Relaxed structures: SnReS2Se2

In SnReS2Se2, every Re atom was replaced by Nb, Ta or W. Each began in the structure of SnReS2Se2, and the atoms and the lattice relaxed within its symmetry.

SnReS2Se2 (P3m1), unstable to distortion according to a learned potential, relaxed in r2SCAN+rVV10 (VASP):
{"group": "P3m1", "cell": {"a": 3.501, "c": 12.241}, "sites": [["Re", "1b", "1/3", "2/3", 0.2544], ["S", "1a", 0, 0, 0.3652], ["S", "1b", "1/3", "2/3", 0.8863], ["Se", "1a", 0, 0, 0.1281], ["Se", "1b", "1/3", "2/3", 0.6115], ["Sn", "1a", 0, 0, 0.7545]]}

SnReS2Se2 (P3m1), unstable to distortion according to a learned potential, relaxed in rev-vdW-DF2 (CP2K):
{"group": "P3m1", "cell": {"a": 3.522, "c": 12.189}, "sites": [["Re", "1b", "1/3", "2/3", 0.2539], ["S", "1a", 0, 0, 0.3655], ["S", "1b", "1/3", "2/3", 0.8931], ["Se", "1a", 0, 0, 0.1244], ["Se", "1b", "1/3", "2/3", 0.6063], ["Sn", "1a", 0, 0, 0.7568]]}

SnNbS2Se2 (P3m1), unstable to distortion according to a learned potential, relaxed in PBE+D3(BJ) (VASP):
{"group": "P3m1", "cell": {"a": 3.507, "c": 11.971}, "sites": [["Nb", "1b", "1/3", "2/3", 0.2584], ["S", "1a", 0, 0, 0.3793], ["S", "1b", "1/3", "2/3", 0.8886], ["Se", "1a", 0, 0, 0.1178], ["Se", "1b", "1/3", "2/3", 0.6017], ["Sn", "1a", 0, 0, 0.7542]]}

SnNbS2Se2 (P3m1), unstable to distortion according to a learned potential, relaxed in rev-vdW-DF2 (CP2K):
{"group": "P3m1", "cell": {"a": 3.563, "c": 12.22}, "sites": [["Nb", "1b", "1/3", "2/3", 0.2587], ["S", "1a", 0, 0, 0.3764], ["S", "1b", "1/3", "2/3", 0.8878], ["Se", "1a", 0, 0, 0.1201], ["Se", "1b", "1/3", "2/3", 0.6028], ["Sn", "1a", 0, 0, 0.7543]]}

SnTaS2Se2 (P3m1), unstable to distortion according to a learned potential, relaxed in PBE+D3(BJ) (VASP):
{"group": "P3m1", "cell": {"a": 3.499, "c": 12.136}, "sites": [["S", "1a", 0, 0, 0.3783], ["S", "1b", "1/3", "2/3", 0.8867], ["Se", "1a", 0, 0, 0.1187], ["Se", "1b", "1/3", "2/3", 0.6042], ["Sn", "1a", 0, 0, 0.7543], ["Ta", "1b", "1/3", "2/3", 0.2578]]}

SnTaS2Se2 (P3m1), unstable to distortion according to a learned potential, relaxed in rev-vdW-DF2 (CP2K):
{"group": "P3m1", "cell": {"a": 3.544, "c": 12.359}, "sites": [["S", "1a", 0, 0, 0.3754], ["S", "1b", "1/3", "2/3", 0.8864], ["Se", "1a", 0, 0, 0.1213], ["Se", "1b", "1/3", "2/3", 0.6045], ["Sn", "1a", 0, 0, 0.7543], ["Ta", "1b", "1/3", "2/3", 0.2581]]}

SnWS2Se2 (P3m1), relaxed in rev-vdW-DF2 (CP2K):
{"group": "P3m1", "cell": {"a": 3.452, "c": 12.726}, "sites": [["S", "1a", 0, 0, 0.3692], ["S", "1b", "1/3", "2/3", 0.8881], ["Se", "1a", 0, 0, 0.1236], ["Se", "1b", "1/3", "2/3", 0.6069], ["Sn", "1a", 0, 0, 0.7579], ["W", "1b", "1/3", "2/3", 0.2542]]}
